Orthorhombic AcBr2I from first principles

The starting structure is a calculated one from the Alexandria database (agm003614882).

Method
HSE06: hybrid DFT (our DFT code), gave the structure
r2SCAN: meta-GGA DFT (our DFT code), relaxed for itself
r2SCAN+SOC: meta-GGA DFT (our DFT code), at the HSE06 geometry
MACE-MPA-0: machine-learned potential, relaxed for itself

Computing times, on virtual CPUs of a shared AMD EPYC server
Method | k-points | One run
HSE06 (our DFT code) | 6×6×3 | 56 s on 8 CPUs
HSE06 (VASP) | 3×3×2 | not given
r2SCAN (our DFT code) | 6×6×3 | 74 s on 1 CPU
r2SCAN+SOC (our DFT code) | 6×6×3 | 83 s on 2 CPUs
TASK (VASP) | 6×6×3 | not given
HISS (our DFT code) | 3×3×2 | 62 s on 2 CPUs
MACE-MPA-0 | n/a | under 1 s on 1 CPU
One run is the wall time to compute the 8-atom cell from scratch, at fixed geometry with those k-points, plus any analysis of its bands, orbitals and charges, which differs between methods. Semilocal runs correct the energies, forces and stresses of HSE06 (VASP) for a coarse k-mesh, and a single run's time leaves them out.

The formation energy's elemental references include the Br2 molecule and the I2 molecule.

Structure
data_AcBr2I
_symmetry_space_group_name_H-M 'Cmcm'
_symmetry_Int_Tables_number 63
_cell_length_a 4.695
_cell_length_b 12.604
_cell_length_c 9.522
_cell_angle_alpha 90
_cell_angle_beta 90
_cell_angle_gamma 90
loop_
_atom_site_label
_atom_site_fract_x
_atom_site_fract_y
_atom_site_fract_z
Br1 0 0.1516 0.0629
I1 0 0.437 0.25
Ac1 0 0.745 0.25

Properties
Band gap (eV): HSE06 gives 3.78, r2SCAN gives 3.34, r2SCAN+SOC gives 3.09
Formation energy (eV/atom): HSE06 gives −2.197, r2SCAN gives −2.351, MACE-MPA-0 gives −2.086
Volume per atom (Å³): HSE06 gives 35.22, r2SCAN gives 34.90, MACE-MPA-0 gives 35.43
Bulk modulus (GPa): MACE-MPA-0 gives 20
Harmonic-mean electron mass (m_e): r2SCAN gives 0.616, r2SCAN+SOC gives 0.651
Harmonic-mean hole mass (m_e): r2SCAN gives 0.87, r2SCAN+SOC gives 0.74
Shear modulus (GPa): MACE-MPA-0 gives 12
Debye temperature from elasticity (K): MACE-MPA-0 gives 140

In HSE06 the gap is indirect; the valence edge is mainly I p and Br p.

Stability
At 0 K, PBEsol in our DFT code finds no imaginary vibration at the zone centre.